Relaxed structures: In2PSb

Shear strain was applied to In2PSb between [100] and [001]. The strain is the decrease of the right angle between them, in hundredths of a radian. Indices refer to the conventional cell of the ordered crystal (P-4m2). On the cubic axes of the simpler crystal in which P and Sb aren't told apart, [001] is of the type <100> and [100] is of the type <110>. Only the atoms relaxed in the strained cells.

In2PSb (P-4m2), +1.2% shear strain between [100] and [001], relaxed in PBEsol (VASP):
{"group": "Pm", "cell": {"a": 4.379, "b": 4.379, "c": 6.215, "beta": 90.69}, "sites": [["In", "1a", 0.4964, 0, 0.7751], ["In", "1b", 0.0005, 0.5, 0.2248], ["P", "1a", 0.9995, 0, 0], ["Sb", "1b", 0.5035, 0.5, 0.5001]]}

In2PSb (P-4m2), +2.4% shear strain between [100] and [001], relaxed in PBEsol (VASP):
{"group": "Pm", "cell": {"a": 4.379, "b": 4.379, "c": 6.216, "beta": 91.38}, "sites": [["In", "1a", 0.4929, 0, 0.775], ["In", "1b", 0.001, 0.5, 0.2248], ["P", "1a", 0.999, 0, 0], ["Sb", "1b", 0.507, 0.5, 0.5002]]}

In2PSb (P-4m2), +3.6% shear strain between [100] and [001], relaxed in PBEsol (VASP):
{"group": "Pm", "cell": {"a": 4.379, "b": 4.379, "c": 6.216, "beta": 92.06}, "sites": [["In", "1a", 0.4893, 0, 0.7748], ["In", "1b", 0.0015, 0.5, 0.2247], ["P", "1a", 0.9985, 0, 0], ["Sb", "1b", 0.5106, 0.5, 0.5005]]}
